Crystal record: Na2HgMnCl6 (R3)

Na2HgMnCl6 was modelled from Na2CdMnCl6 (R3) by replacing Cd by Hg.

The geometry is from PBEsol (VASP, 500 eV cutoff) under symmetry constraints. Single-point runs followed with the hybrid HSE06 (VASP). Values from the machine-learned potential PET-OMat-S follow a separate relaxation.

Computing times, on virtual CPUs of a shared Intel Xeon server
Method | k-points | One run
PBEsol (VASP) | 5×5×5 | not given
rMS-RPBEl (VASP) | 5×5×5 | not given
r2SCAN (GPAW) | 5×5×5 | 7.3 min on 8 CPUs
HSE06 (VASP) | 3×3×3 | not given
DD-r2SCANH (VASP) | 3×3×3 | not given
PET-OMat-S | n/a | under 1 s on 1 CPU
PBEsol+DMFT (w2dynamics) | 6×6×6 | not given
One run is the wall time to compute the 10-atom cell from scratch, at fixed geometry with those k-points, plus any analysis of its bands, orbitals and charges, which differs between methods. One run of DD-r2SCANH (VASP) leaves out the run for its permittivity. DMFT's k-points and times are for primitive cells, which can have fewer atoms, and one run covers its bands and all the iterations of its loop.

Spin-orbit coupling is left out of the properties listed below, though the crystal holds Hg. The formation energy's elemental references include antiferromagnetic fcc Mn. The spins were started parallel, and another order may lie lower.

The crystal is trigonal (R3). Its primitive cell in POSCAR format:
Na2HgMnCl6
1.0
3.3898 1.9571 5.8996
-3.3898 1.9571 5.8996
0 -3.9142 5.8996
Na Cl Mn Hg
2 6 1 1
Direct
0.9982 0.9982 0.9982
0.504 0.504 0.504
0.9411 0.5561 0.1795
0.5561 0.1795 0.9411
0.1795 0.9411 0.5561
0.0818 0.4164 0.6634
0.4164 0.6634 0.0818
0.6634 0.0818 0.4164
0.2972 0.2972 0.2972
0.7933 0.7933 0.7933

Method | Band gap (eV) | Formation energy (eV/atom) | Spin moment per atom (μB) | Volume per atom (Å³)
PBEsol | 0.81 | −1.227 | 0.50 | 23.48
HSE06 | 2.59 | n/a | 0.50 | n/a
PET-OMat-S | n/a | −1.379 | n/a | 24.78

In PBEsol the valence edge is mainly Mn d and Cl p; the conduction edge is mainly Hg s and Cl p. The hybrid DD-r2SCANH in the program VASP disagrees on the band gap, giving 3.52 eV. Dynamical mean-field theory (PBEsol+DMFT in w2dynamics; U = 6.8 eV and J = 0.76 eV on Mn d; a static U of 4 eV on Cl p) describes the paramagnet at 600 K. Such results depend on U and J, and a gap is typically 0.6 eV off. The paramagnet is an insulator, whose states are 39% Mn d just below the gap and 1% just above. It has a gap of about 2.3 eV and unscreened d moments of up to 4.8 μB.

At 0 K, PET-OMat-S finds no imaginary vibration in a supercell of 80 atoms.